Relaxed structures from a DFT study of As on Y's site in Y2O3 (Ia-3)

They can include metastable forms and reference structures, such as a clean host or a free molecule. Learned potentials proposed many of the starting structures, and made any amorphous part.

A periodic cell (AsO48Y31, charge +1, net moment 1 μB), relaxed in DD-RSH-CAM:
80
Lattice="0 0 -10.6087 0 10.6087 0 10.6087 0 0" pbc="T T T"
Y 2.671 3.031 -10.547
As 0.112 0.165 -10.424
O 3.857 1.403 -9.569
O 6.798 3.917 -9.583
O 1.471 6.771 -9.548
O 9.092 9.203 -9.516
O 9.861 1.286 -9.38
O 1.193 9.905 -9.332
O 1.045 3.856 -9.209
O 6.345 6.796 -9.246
O 4.171 9.15 -9.225
O 6.77 1.066 -9.142
O 3.908 4.258 -9.134
O 9.233 6.356 -9.129
Y 5.342 2.663 -8.32
Y 10.552 7.949 -8.341
Y 2.293 5.339 -7.952
Y 7.603 5.309 -7.968
Y 3.033 0.067 -7.944
Y 8.3 10.548 -7.949
Y 0.065 2.675 -7.575
Y 5.285 7.952 -7.625
O 1.402 1.048 -6.756
O 9.236 4.245 -6.81
O 3.913 6.353 -6.794
O 6.688 9.552 -6.811
O 4.26 1.48 -6.706
O 6.357 3.822 -6.703
O 1.028 6.795 -6.704
O 9.574 9.117 -6.685
O 9.144 1.39 -6.438
O 1.483 3.908 -6.35
O 6.774 6.684 -6.371
O 3.809 9.235 -6.374
Y 2.663 2.286 -5.268
Y 7.95 2.993 -5.327
Y 5.305 5.299 -5.312
Y 10.597 5.309 -5.309
Y 2.649 7.597 -5.313
Y 7.952 8.284 -5.309
Y 5.308 10.594 -5.302
Y 10.597 10.599 -5.301
O 6.794 1.37 -4.274
O 3.821 3.907 -4.256
O 9.107 6.666 -4.271
O 1.487 9.23 -4.298
O 9.556 3.797 -3.926
O 4.247 6.772 -3.93
O 6.352 9.105 -3.944
O 3.915 1.019 -3.819
O 1.067 1.456 -3.834
O 6.685 4.242 -3.836
O 1.376 6.33 -3.833
O 9.226 9.553 -3.84
Y 5.305 2.64 -3.014
Y 10.605 7.942 -2.998
Y 2.995 5.285 -2.663
Y 8.29 5.304 -2.665
Y 2.277 10.513 -2.675
Y 7.623 10.595 -2.659
Y 10.541 2.65 -2.305
Y 5.314 7.949 -2.33
O 9.165 1.123 -1.54
O 1.391 4.171 -1.465
O 6.68 6.348 -1.504
O 1.177 8.999 -1.487
O 3.954 9.576 -1.498
O 6.34 1.485 -1.383
O 4.245 3.803 -1.379
O 9.556 6.772 -1.392
O 3.816 6.683 -1.061
O 6.783 9.221 -1.059
O 9.118 3.936 -1.034
O 1.238 1.212 -0.689
Y 7.94 2.277 -0.07
Y 2.664 8.292 -0.086
Y 5.314 5.306 -0.018
Y 10.604 5.313 -0.019
Y 7.96 7.624 -0.024
Y 5.314 10.597 -0.013

A periodic cell (AsO48Y31), relaxed in DD-RSH-CAM:
80
Lattice="0 0 -10.6087 0 10.6087 0 10.6087 0 0" pbc="T T T"
Y 2.675 3.006 -10.553
Y 0.009 5.292 -10.6
Y 7.951 7.607 -10.582
O 3.832 1.379 -9.559
O 6.776 3.905 -9.581
O 1.486 6.755 -9.546
O 1.371 9.753 -9.402
O 8.943 9.062 -9.338
O 1.083 3.847 -9.206
O 6.339 6.756 -9.223
O 4.223 9.099 -9.217
O 6.657 1.009 -9.145
O 9.385 1.686 -9.089
O 3.918 4.245 -9.131
O 9.252 6.289 -9.109
Y 5.341 2.636 -8.325
Y 10.528 7.952 -8.32
Y 3.027 0.043 -7.952
Y 8.335 0.036 -7.989
Y 7.614 5.263 -7.964
Y 2.308 5.326 -7.945
Y 10.582 2.659 -7.6
Y 5.332 7.949 -7.603
O 1.4 1.03 -6.787
O 9.23 4.272 -6.751
O 3.938 6.351 -6.78
O 6.701 9.563 -6.784
O 4.253 1.475 -6.711
O 6.36 3.802 -6.686
O 1.051 6.802 -6.686
O 9.629 9.141 -6.646
O 6.811 6.68 -6.358
O 3.814 9.228 -6.364
O 9.172 1.391 -6.259
O 1.508 3.941 -6.335
Y 0.001 0.009 -5.282
Y 2.666 2.314 -5.313
Y 7.973 2.998 -5.285
Y 0.011 5.312 -5.307
Y 5.328 5.298 -5.305
Y 2.666 7.598 -5.304
Y 7.973 8.321 -5.319
Y 5.333 10.604 -5.329
O 6.767 1.384 -4.277
O 3.841 3.91 -4.26
O 9.145 6.704 -4.246
O 1.518 9.211 -4.2
O 6.346 9.106 -3.95
O 1.114 1.485 -3.875
O 9.582 3.851 -3.914
O 4.258 6.762 -3.924
O 3.941 1.038 -3.842
O 6.705 4.256 -3.809
O 1.387 6.351 -3.798
O 9.236 9.545 -3.813
Y 5.321 2.641 -3.003
Y 10.575 7.941 -3.016
Y 7.603 0.016 -2.66
Y 3.008 5.264 -2.659
Y 2.387 10.593 -2.723
Y 8.316 5.318 -2.64
Y 10.56 2.669 -2.336
Y 5.342 7.931 -2.33
O 9.076 1.282 -1.737
O 1.415 4.182 -1.453
O 6.69 6.331 -1.49
O 3.928 9.509 -1.507
O 6.279 1.443 -1.393
O 4.252 3.797 -1.377
O 9.597 6.817 -1.369
O 1.065 9.197 -1.327
O 3.831 6.656 -1.063
O 6.787 9.203 -1.058
O 9.142 3.986 -1.032
O 1.47 1.147 -0.893
As 0.417 10.452 -0.172
Y 8.003 2.284 -0.023
Y 5.327 5.275 -0.007
Y 2.755 8.248 -0.007
Y 5.332 10.6 -0.011

A periodic cell (AsO48Y31, charge -1, net moment 1 μB), relaxed in DD-RSH-CAM:
80
Lattice="0 0 -10.6087 0 10.6087 0 10.6087 0 0" pbc="T T T"
Y 2.652 3.015 -10.579
Y 7.961 7.622 -10.584
Y 5.322 10.602 -10.605
As 0.379 0.382 -10.228
O 3.845 1.395 -9.563
O 6.787 3.918 -9.569
O 1.481 6.702 -9.549
O 8.917 9.082 -9.316
O 9.581 1.482 -9.248
O 1.046 3.845 -9.214
O 6.335 6.77 -9.218
O 4.263 9.143 -9.205
O 6.703 1.06 -9.128
O 3.921 4.261 -9.122
O 9.232 6.297 -9.125
O 1.366 9.575 -9.122
Y 5.323 2.652 -8.314
Y 10.55 7.973 -8.315
Y 3.014 0.029 -7.957
Y 2.294 5.323 -7.957
Y 7.607 5.296 -7.963
Y 8.283 10.585 -7.946
Y 0.03 2.653 -7.594
Y 5.312 7.962 -7.603
O 1.395 1.047 -6.764
O 9.23 4.253 -6.789
O 3.924 6.354 -6.788
O 6.678 9.564 -6.764
O 4.261 1.487 -6.687
O 6.353 3.822 -6.685
O 1.04 6.787 -6.691
O 9.581 9.13 -6.629
O 3.82 9.23 -6.356
O 9.143 1.404 -6.348
O 1.486 3.922 -6.348
O 6.793 6.687 -6.349
Y 10.602 0.004 -5.287
Y 2.652 2.295 -5.286
Y 7.961 3.006 -5.297
Y 5.309 5.31 -5.299
Y 10.603 5.317 -5.308
Y 2.646 7.607 -5.313
Y 7.965 8.312 -5.285
Y 5.301 10.604 -5.292
O 6.77 1.391 -4.273
O 3.821 3.925 -4.256
O 9.119 6.683 -4.264
O 1.484 9.233 -4.312
O 1.059 1.481 -3.906
O 9.563 3.845 -3.931
O 4.26 6.794 -3.922
O 6.344 9.12 -3.926
O 3.918 1.04 -3.822
O 6.687 4.26 -3.816
O 1.39 6.336 -3.838
O 9.229 9.561 -3.803
Y 5.296 2.646 -3.002
Y 0.024 7.962 -2.987
Y 7.621 0.024 -2.648
Y 3.006 5.312 -2.647
Y 8.312 5.324 -2.643
Y 2.293 10.55 -2.636
Y 10.585 2.663 -2.326
Y 5.323 7.966 -2.296
O 9.081 1.292 -1.691
O 1.403 4.263 -1.466
O 6.682 6.345 -1.49
O 1.292 8.918 -1.527
O 3.979 9.582 -1.479
O 6.297 1.484 -1.377
O 4.252 3.82 -1.378
O 9.561 6.806 -1.38
O 1.48 1.365 -1.029
O 9.129 3.98 -1.028
O 3.844 6.678 -1.045
O 6.806 9.229 -1.048
Y 7.972 2.295 -0.06
Y 0.004 5.322 -0.007
Y 5.317 5.302 -0.005
Y 2.662 8.283 -0.022

A periodic cell (AsO48Y31, charge -2), relaxed in DD-RSH-CAM:
80
Lattice="0 0 -10.6087 0 10.6087 0 10.6087 0 0" pbc="T T T"
Y 7.947 7.611 -10.585
Y 5.33 10.6 -10.604
Y 2.616 2.976 -10.544
As 0.575 0.58 -10.032
O 3.907 1.403 -9.573
O 6.785 3.914 -9.576
O 1.478 6.699 -9.556
O 8.848 9.041 -9.279
O 9.498 1.56 -9.201
O 1.036 3.907 -9.206
O 6.321 6.758 -9.221
O 4.279 9.15 -9.211
O 6.701 1.054 -9.131
O 3.919 4.258 -9.108
O 9.223 6.286 -9.137
O 1.414 9.49 -9.043
Y 5.331 2.648 -8.32
Y 10.542 7.981 -8.32
Y 2.975 0.064 -7.992
Y 2.289 5.331 -7.961
Y 7.611 5.289 -7.969
Y 8.281 10.599 -7.957
Y 0.066 2.617 -7.633
Y 5.309 7.975 -7.609
O 9.229 4.251 -6.791
O 3.925 6.361 -6.787
O 6.675 9.572 -6.762
O 1.403 1.037 -6.701
O 4.258 1.501 -6.689
O 6.36 3.822 -6.684
O 1.033 6.785 -6.695
O 9.58 9.132 -6.625
O 1.5 3.919 -6.351
O 6.79 6.686 -6.352
O 3.819 9.229 -6.357
O 9.15 1.398 -6.333
Y 10.599 0.005 -5.279
Y 2.648 2.289 -5.278
Y 7.974 3 -5.3
Y 5.306 5.307 -5.302
Y 10.601 5.305 -5.325
Y 2.64 7.612 -5.32
Y 7.963 8.312 -5.295
Y 5.283 10.602 -5.304
O 6.758 1.388 -4.288
O 9.111 6.672 -4.276
O 1.473 9.224 -4.322
O 3.822 3.926 -4.248
O 1.053 1.478 -3.908
O 9.57 3.847 -3.935
O 1.387 6.321 -3.851
O 4.257 6.79 -3.923
O 6.332 9.111 -3.937
O 3.913 1.034 -3.823
O 6.686 4.257 -3.819
O 9.217 9.545 -3.802
Y 5.288 2.641 -2.997
Y 0.024 7.948 -2.997
Y 7.611 0.024 -2.661
Y 3 5.309 -2.634
Y 8.311 5.314 -2.646
Y 2.287 10.542 -2.626
Y 10.598 2.653 -2.329
Y 5.313 7.963 -2.297
O 9.041 1.33 -1.76
O 1.329 8.849 -1.567
O 1.398 4.278 -1.46
O 6.671 6.333 -1.498
O 3.983 9.581 -1.477
O 6.286 1.473 -1.385
O 4.251 3.819 -1.38
O 9.545 6.807 -1.392
O 1.557 1.413 -1.113
O 6.806 9.217 -1.064
O 9.131 3.984 -1.03
O 3.846 6.675 -1.037
Y 7.981 2.288 -0.068
Y 0.005 5.33 -0.01
Y 5.304 5.284 -0.007
Y 2.651 8.281 -0.008

A periodic cell (AsO48Y31, charge +1, atomic moments summing to 0.9 μB), relaxed in r2SCAN:
80
Lattice="0 0 -10.6087 0 10.6087 0 10.6087 0 0" pbc="T T T"
Y 2.643 2.992 -10.563
As 0.069 10.58 -10.548
O 9.245 9.283 -9.697
O 3.837 1.386 -9.565
O 6.814 3.917 -9.579
O 1.487 6.743 -9.559
O 9.782 1.318 -9.346
O 1.254 9.813 -9.298
O 1.037 3.845 -9.221
O 6.345 6.817 -9.248
O 4.178 9.123 -9.23
O 6.738 1.034 -9.13
O 3.916 4.257 -9.11
O 9.231 6.397 -9.113
Y 5.332 2.659 -8.31
Y 0 7.958 -8.33
Y 2.997 0.053 -7.951
Y 7.609 5.312 -7.966
Y 8.335 10.579 -7.982
Y 2.307 5.325 -7.944
Y 0.037 2.647 -7.623
Y 5.277 7.952 -7.622
O 1.38 1.034 -6.77
O 9.237 4.251 -6.821
O 3.912 6.355 -6.786
O 6.683 9.563 -6.831
O 4.253 1.497 -6.693
O 6.349 3.818 -6.691
O 1.031 6.818 -6.687
O 9.572 9.114 -6.719
O 9.118 1.375 -6.419
O 1.489 3.917 -6.353
O 6.781 6.685 -6.362
O 3.782 9.243 -6.357
Y 10.595 0.001 -5.296
Y 2.653 2.309 -5.283
Y 7.95 2.986 -5.323
Y 5.296 5.304 -5.306
Y 10.601 5.302 -5.306
Y 2.642 7.617 -5.287
Y 7.941 8.294 -5.323
Y 5.297 10.604 -5.307
O 6.794 1.369 -4.271
O 3.808 3.92 -4.255
O 9.104 6.682 -4.262
O 1.481 9.236 -4.206
O 1.039 1.488 -3.879
O 9.558 3.796 -3.925
O 4.242 6.785 -3.92
O 6.332 9.1 -3.941
O 3.906 1.033 -3.793
O 6.679 4.251 -3.823
O 1.355 6.351 -3.793
O 9.212 9.559 -3.841
Y 5.304 2.648 -2.993
Y 10.565 7.96 -2.99
Y 8.287 5.289 -2.66
Y 7.607 10.593 -2.658
Y 2.263 0.011 -2.63
Y 2.978 5.285 -2.649
Y 10.559 2.63 -2.283
Y 5.287 7.949 -2.32
O 9.21 1.026 -1.504
O 1.374 4.199 -1.474
O 6.677 6.351 -1.5
O 3.886 9.568 -1.495
O 6.349 1.486 -1.373
O 4.242 3.793 -1.367
O 9.56 6.778 -1.387
O 0.912 9.212 -1.292
O 9.113 3.919 -1.025
O 3.788 6.687 -1.042
O 6.771 9.225 -1.042
O 1.331 1.253 -0.821
Y 5.301 -0.001 -0.005
Y 7.98 2.26 -0.022
Y 5.303 5.296 -0.004
Y 10.605 5.309 -0.007
Y 7.956 7.621 -0.038
Y 2.645 8.316 -0.035
